Relaxed structures: GdY5

Films of GdY5 with (010) faces were cut to different thicknesses. Each has the bulk's composition, and bare surfaces. Indices refer to the conventional cell of the ordered crystal (Amm2). On the hexagonal axes of the simpler crystal in which Y and Gd aren't told apart, (010) is of the type {11-20}. The in-plane lattice was held at the bulk's, and all atoms relaxed.

The (010) surface of GdY5 (Amm2), 3.6 Å film, spin-polarized, relaxed in PBEsol:
12
Lattice="18.6355 0 0 0 5.6094 0 0 0 14.7927" pbc="T T F"
Gd 7.617 0 6.394
Y 1.41 0 6.503
Y 13.817 0 6.485
Y 4.756 2.805 6.456
Y 11.076 2.805 6.46
Y 17.232 2.805 6.524
Y 4.499 0 8.308
Y 10.727 0 8.29
Y 1.758 2.805 8.333
Y 7.914 2.805 8.269
Y 14.073 2.805 8.337
Gd 16.934 0 8.399
